Cr3Fe3Bi2 (P-6m2)

The starting structure is that of Mn3Sn (P6_3/mmc), with Mn replaced by equal parts of Cr and Fe and Sn replaced by Bi in one ordered arrangement.

Method
PBE: plane-wave DFT (VASP), gave the structure
MACE-MPA-0: machine-learned potential, relaxed for itself

Computing times, on virtual CPUs of a shared server
Method | k-points | One run
PBE (VASP) | 7×7×8 | 4.6 min on 2 CPUs
MACE-MPA-0 | n/a | under 1 s on 1 CPU
One run is the wall time to compute the 8-atom cell from scratch, at fixed geometry with those k-points, plus any analysis of its bands, orbitals and charges, which differs between methods.

The density of states is a broadened average over interpolated bands, and can be 20% or more from the value at the Fermi level itself. The spins were started parallel, and another order may lie lower.

Structure
The crystal is hexagonal (P-6m2). Its primitive cell in fractional coordinates:
a, b, c = 5.848, 5.848, 4.343 Å; α, β, γ = 90°, 90°, 120°
Cr 0.1271 0.2542 0
Cr 0.7458 0.8729 0
Cr 0.1271 0.8729 0
Fe 0.8623 0.7245 0.5
Fe 0.2755 0.1377 0.5
Fe 0.8623 0.1377 0.5
Bi 0.6667 0.3333 0
Bi 0.3333 0.6667 0.5

Properties
Property | Method and value
Formation energy (eV/atom) | PBE gives 0.462, MACE-MPA-0 gives 0.433
Spin moment per atom (μB) | PBE gives 0.91
Volume per atom (Å³) | PBE gives 16.08, MACE-MPA-0 gives 16.39
Bulk modulus (GPa) | MACE-MPA-0 gives 38
Density of states at E_F (states/eV per atom) | PBE gives 0.94

It has no band gap in PBE, and the states at the Fermi level are mainly Cr d and Fe d.

Stability
At 0 K, MACE-MPA-0 finds a vibration that is very soft or unstable. In PBE it is unstable against its elements.